Computed properties of Y2Sc2Cu4O4Te3Se (I4mm)

Y2Sc2Cu4O4Te3Se was derived from YScCu2O2Se2 (P4mm) by replacing 75% of the Se by Te in an ordered pattern.

The geometry is from r2SCAN (VASP, 520 eV cutoff) under symmetry constraints. Single-point runs followed with the hybrid HSE06 (VASP). Values from PBEsol (VASP) follow a separate relaxation.

Computing times, on virtual CPUs of a shared Intel Xeon server
Method | k-points | One run
r2SCAN (VASP) | 5×5×5 | 4.5 min on 8 CPUs
PBEsol (VASP) | 5×5×5 | 4.4 min on 2 CPUs
SCAN (VASP) | 5×5×5 | 8.8 min on 4 CPUs
MS0 (VASP) | 5×5×5 | 14 min on 4 CPUs
HSE06 (VASP) | 3×3×3 | 14 min on 16 CPUs
One run is the wall time to compute the 16-atom cell from scratch, at fixed geometry with those k-points, plus any analysis of its bands, orbitals and charges, which differs between methods.

A machine-learned potential finds that this structure, once disturbed, distorts and gains at least 14 meV per atom. Spin-orbit coupling is left out of the properties listed below, though the crystal holds Te.

{"space_group": "I4mm (No. 107)", "abc_angstrom": [5.473, 5.473, 18.486], "angles": [90, 90, 90], "sites": [["O", "8c", 0.2495, 0.2495, 0.4285], ["Sc", "4b", 0, 0.5, 0.3802], ["Cu", "8c", 0.2416, 0.2416, 0.1904], ["Se", "2a", 0, 0, 0.2792], ["Te", "2a", 0, 0, 0.7811], ["Te", "4b", 0, 0.5, 0.0906], ["Y", "2a", 0, 0, 0.9905], ["Y", "2a", 0, 0, 0.4908]]}

At 0 K, the machine-learned potential SevenNet-0 finds it unstable against strain.

Band gap (eV): r2SCAN gives 0.85, HSE06 gives 1.48, PBEsol gives 0.62
Formation energy (eV/atom): r2SCAN gives −1.980, PBEsol gives −1.829
Volume per atom (Å³): r2SCAN gives 17.30, PBEsol gives 16.76
Harmonic-mean electron mass (m_e): r2SCAN gives 1.176, PBEsol gives 1.200

In r2SCAN the gap is indirect; the valence edge is mainly Cu d and Te p; the conduction edge is mainly Sc d.